Relaxed structures: CoNiSi

Films of CoNiSi with (010) faces were cut to different thicknesses. Each has the bulk's composition, and bare surfaces. Indices refer to the conventional cell of the ordered crystal (Pnma). The in-plane lattice was held at the bulk's, and all atoms relaxed.

The (010) surface of CoNiSi (Pnma), 3.6 Å film, relaxed in PBEsol (Quantum ESPRESSO):
12
Lattice="6.99 0 0 0 4.9142 0 0 0 14.8233" pbc="T T F"
Ni 2.871 1.228 6.247
Ni 0.624 3.685 6.247
Si 0.339 1.229 6.537
Si 3.156 3.686 6.537
Co 5.243 0 6.792
Co 5.242 2.457 6.792
Co 1.747 0 8.031
Co 1.748 2.457 8.031
Si 3.834 1.228 8.286
Si 6.651 3.685 8.286
Ni 6.366 1.229 8.576
Ni 4.119 3.686 8.576

The (010) surface of CoNiSi (Pnma), 5.5 Å film, relaxed in PBEsol (Quantum ESPRESSO):
18
Lattice="6.99 0 0 0 4.9142 0 0 0 16.6466" pbc="T T F"
Si 0.572 1.498 6.429
Si 2.923 3.956 6.429
Ni 2.931 1.567 6.52
Ni 0.564 4.024 6.52
Co 5.433 2.316 6.574
Co 5.052 4.773 6.574
Co 1.988 0.101 8.323
Ni 6.577 0.828 8.323
Si 4.238 1.019 8.323
Co 1.507 2.558 8.323
Ni 3.908 3.285 8.323
Si 6.247 3.476 8.323
Ni 2.931 1.567 10.126
Co 5.433 2.316 10.073
Ni 0.564 4.024 10.126
Co 5.052 4.773 10.073
Si 0.572 1.498 10.217
Si 2.923 3.956 10.217

The (010) surface of CoNiSi (Pnma), 7.3 Å film, relaxed in PBEsol (Quantum ESPRESSO):
24
Lattice="6.99 0 0 0 4.9142 0 0 0 18.4699" pbc="T T F"
Si 0.533 1.503 6.439
Si 2.962 3.96 6.439
Ni 2.901 1.595 6.511
Ni 0.594 4.052 6.511
Co 5.405 2.333 6.554
Co 5.08 4.79 6.554
Co 1.995 0.136 8.309
Si 4.245 1.017 8.281
Co 1.5 2.593 8.309
Si 6.24 3.474 8.281
Ni 6.547 0.864 8.373
Ni 3.938 3.321 8.373
Ni 3.052 1.593 10.097
Ni 0.443 4.05 10.097
Si 0.75 1.44 10.189
Co 5.49 2.322 10.161
Si 2.745 3.897 10.189
Co 4.995 4.779 10.161
Co 1.91 0.124 11.916
Co 1.585 2.581 11.916
Ni 6.396 0.862 11.959
Si 4.028 0.954 12.031
Ni 4.089 3.319 11.959
Si 6.457 3.411 12.031
